CdB2ZrS3O3 (P1)

CdB2ZrS3O3 was built from PbB2ZrO6 (R-3) by replacing 50% of the O by S in an ordered pattern, then replacing Pb by Ba, then replacing Ba by Cd.

How was it computed?
The geometry is from r2SCAN (our DFT code, 500 eV cutoff). Values from the hybrid HSE06 (our DFT code) and PBEsol (our DFT code) follow a separate relaxation.

Computing times, on virtual CPUs of a shared AMD EPYC server
Method | k-points | One run
r2SCAN (our DFT code) | 6×6×6 | 2.6 min on 1 CPU
PBEsol (our DFT code) | 6×6×6 | 1.9 min on 1 CPU
r2SCAN+D3(BJ) (our DFT code) | 6×6×6 | 1.8 min on 1 CPU
SCAN+rVV10 (VASP) | 6×6×6 | not given
HISS (our DFT code) | 3×3×3 | 70 s on 1 CPU
HSE06 (our DFT code) | 3×3×3 | 63 s on 1 CPU
One run is the wall time to compute the 10-atom cell from scratch, at fixed geometry with those k-points, plus any analysis of its bands, orbitals and charges, which differs between methods. Semilocal runs correct the energies, forces and stresses of HISS (our DFT code) and HSE06 (our DFT code) for a coarse k-mesh, and a single run's time leaves them out.

The cell's proportions changed by 27% as it relaxed. The formation energy's elemental references include the S8 molecule. The HSE06 k-mesh is coarse, which can put its gap about 0.05 eV off.

Where are the atoms?
Triclinic, P1 (No. 1), with a = 5.594 Å, b = 5.686 Å, c = 6.646 Å, α = 75.9°, β = 69.6°, γ = 60.7°
B (0.218, 0.221, 0.280), (0.720, 0.869, 0.695)
S (0.536, 0.273, 0.211), (0.304, 0.877, 0.237), (0.031, 0.595, 0.798)
O (0.566, 0.776, 0.648), (0.666, 0.131, 0.675), (0.955, 0.423, 0.333)
Zr (0.544, 0.502, 0.525)
Cd (0.960, 0.834, 0.097)

Zr has 3 O at 1.99 to 2.08 Å; Cd has 1 O at 2.48 and 3 S at 2.48 to 2.54 Å.

What does the calculation predict?
Property | r2SCAN | HSE06 | PBEsol
Band gap (eV) | 2.63 | 3.34 | 2.27
Formation energy (eV/atom) | −1.787 | −1.712 | −1.625
Volume per atom (Å³) | 17.21 | 17.67 | 16.99
Mean static permittivity | 11.3 | n/a | 11.9
Bulk modulus (GPa) | n/a | 35 | 33
Harmonic-mean electron mass (m_e) | n/a | n/a | 1.391

In r2SCAN the gap is indirect; the valence edge is mainly S p.

What is known of its stability?
At 0 K, r2SCAN finds no imaginary vibration at the zone centre.